Crystal record: Ba3Bi2As4 (C2/c)

Ba3Bi2As4 was modelled from Ba3In2P4 (C2/c) by replacing In by Bi, then replacing P by As.

Structure relaxed by PBEsol in the program VASP. Also run on that structure: the hybrid HSE06 (PySCF) and TASK (GPAW). Relaxed separately: the machine-learned potential PET-OMAD-S+D3(BJ).

Computing times, on virtual CPUs of a shared Intel Xeon server
Method | k-points | One run
PBEsol (VASP) | 3×3×3 | not given
TASK (GPAW) | 3×3×3 | 9.8 min on 6 CPUs
r2SCAN (GPAW) | 3×3×3 | 24 min on 8 CPUs
HSE06 (PySCF) | 1×1×2 | not given
LC-ωPBE (VASP) | 1×1×2 | not given
PET-OMAD-S+D3(BJ) | n/a | under 1 s on 1 CPU
One run is the wall time to compute the 18-atom cell from scratch, at fixed geometry with those k-points, plus any analysis of its bands, orbitals and charges, which differs between methods.

The HSE06 k-mesh misses a band edge, which was reached by a step of 0.26 eV along the PBEsol bands. Spin-orbit coupling is left out of the properties listed below, though the crystal holds Bi. TASK is a meta-GGA for band gaps, whose exchange depends strongly on the kinetic energy density, with LDA correlation.

data_Ba3Bi2As4
_symmetry_space_group_name_H-M 'C2/c'
_symmetry_Int_Tables_number 15
_cell_length_a 14.362
_cell_length_b 12.339
_cell_length_c 6.781
_cell_angle_alpha 90
_cell_angle_beta 92.05
_cell_angle_gamma 90
loop_
_atom_site_label
_atom_site_fract_x
_atom_site_fract_y
_atom_site_fract_z
As1 0.1061 0.3541 0.4484
As2 0.344 0.3977 0.0611
Bi1 0.2036 0.1194 0.5516
Ba1 0 0.1111 0.25
Ba2 0.3781 0.1264 0.039

At 0 K, PET-OMAD-S+D3(BJ) finds a vibration that is very soft or unstable.

Band gap (eV): PBEsol gives 0.43, HSE06 gives 0.99, TASK gives 1.03
Formation energy (eV/atom): PBEsol gives −0.683, PET-OMAD-S+D3(BJ) gives −0.684
Volume per atom (Å³): PBEsol gives 33.36, PET-OMAD-S+D3(BJ) gives 30.54

In PBEsol the gap is indirect; the valence edge is mainly As p; the conduction edge is mainly Bi p and Ba d. LC-ωPBE typically makes a semiconductor's gap 4.5 eV too wide. The hybrid LC-ωPBE in the program VASP disagrees on the band gap, giving 5.36 eV.